Relaxed structures: CuAl4

The outermost plane of Al on both faces of a (001) film of CuAl4 was replaced by Mg, In or Sn. The film has 10 atoms in its cell. They relaxed, at the in-plane lattice that an earlier step gave it.

A (001) film of CuAl4, about 12 Å thick ({311} on the underlying cubic axes), relaxed in PBE (VASP):
10
Lattice="2.8363 0 0 -1.4181 4.5987 0 0 0 23.5018" pbc="T T F"
Al 1.418 2.853 6.588
Al 0 0.742 7.496
Cu 0 3.64 8.946
Al 1.418 1.594 9.823
Al 1.418 4.071 11.143
Al 0 1.91 12.359
Al 0 4.387 13.678
Cu 1.418 2.341 14.556
Al 0 0.64 16.006
Al 0 3.128 16.914

A (001) film of CuAl4, about 12 Å thick ({311} on the underlying cubic axes), relaxed in PBE+D3(BJ) (CP2K):
10
Lattice="2.8363 0 0 -1.4181 4.5987 0 0 0 23.5018" pbc="T T F"
Al 1.418 2.902 6.712
Al 0 0.795 7.603
Cu 0 3.664 9.021
Al 1.418 1.608 9.893
Al 1.418 4.077 11.169
Al 0 1.904 12.333
Al 0 4.373 13.609
Cu 1.418 2.316 14.48
Al 0 0.587 15.899
Al 0 3.079 16.79

A (001) film of CuAl4, about 12 Å thick ({311} on the underlying cubic axes), with Mg for the outermost Al, relaxed in PBE (VASP):
10
Lattice="2.8363 0 0 -1.4181 4.5987 0 0 0 23.3246" pbc="T T F"
Mg 1.418 2.8 6.227
Al 0 0.709 7.517
Cu 0 3.592 8.835
Al 1.418 1.6 9.77
Al 1.418 4.074 11.028
Al 0 1.907 12.297
Al 0 4.381 13.555
Cu 1.418 2.389 14.49
Al 0 0.673 15.807
Mg 0 3.181 17.098

A (001) film of CuAl4, about 12 Å thick ({311} on the underlying cubic axes), with In for the outermost Al, relaxed in PBE (VASP):
10
Lattice="2.8363 0 0 -1.4181 4.5987 0 0 0 23.3246" pbc="T T F"
In 1.418 2.848 5.97
Al 0 0.724 7.501
Cu 0 3.581 8.837
Al 1.418 1.583 9.769
Al 1.418 4.069 11.039
Al 0 1.912 12.286
Al 0 4.398 13.556
Cu 1.418 2.4 14.488
Al 0 0.658 15.823
In 0 3.133 17.354

A (001) film of CuAl4, about 12 Å thick ({311} on the underlying cubic axes), with In for the outermost Al, relaxed in PBE+D3(BJ) (CP2K):
10
Lattice="2.8363 0 0 -1.4181 4.5987 0 0 0 23.3246" pbc="T T F"
In 1.418 2.875 6.131
Al 0 0.755 7.603
Cu 0 3.596 8.911
Al 1.418 1.593 9.833
Al 1.418 4.071 11.065
Al 0 1.909 12.26
Al 0 4.388 13.492
Cu 1.418 2.385 14.414
Al 0 0.627 15.721
In 0 3.106 17.194

A (001) film of CuAl4, about 12 Å thick ({311} on the underlying cubic axes), with Sn for the outermost Al, relaxed in PBE (VASP):
10
Lattice="2.8363 0 0 -1.4181 4.5987 0 0 0 23.3246" pbc="T T F"
Sn 1.418 3.021 6.074
Al 0 0.901 7.552
Cu 0 3.617 8.787
Al 1.418 1.611 9.803
Al 1.418 4.077 11.027
Al 0 1.904 12.298
Al 0 4.37 13.522
Cu 1.418 2.364 14.537
Al 0 0.481 15.773
Sn 0 2.959 17.251

A (001) film of CuAl4, about 12 Å thick ({311} on the underlying cubic axes), with Sn for the outermost Al, relaxed in PBE+D3(BJ) (CP2K):
10
Lattice="2.8363 0 0 -1.4181 4.5987 0 0 0 23.3246" pbc="T T F"
Sn 1.418 3.05 6.157
Al 0 0.928 7.637
Cu 0 3.638 8.86
Al 1.418 1.622 9.856
Al 1.418 4.081 11.045
Al 0 1.899 12.28
Al 0 4.359 13.469
Cu 1.418 2.342 14.464
Al 0 0.454 15.688
Sn 0 2.93 17.167
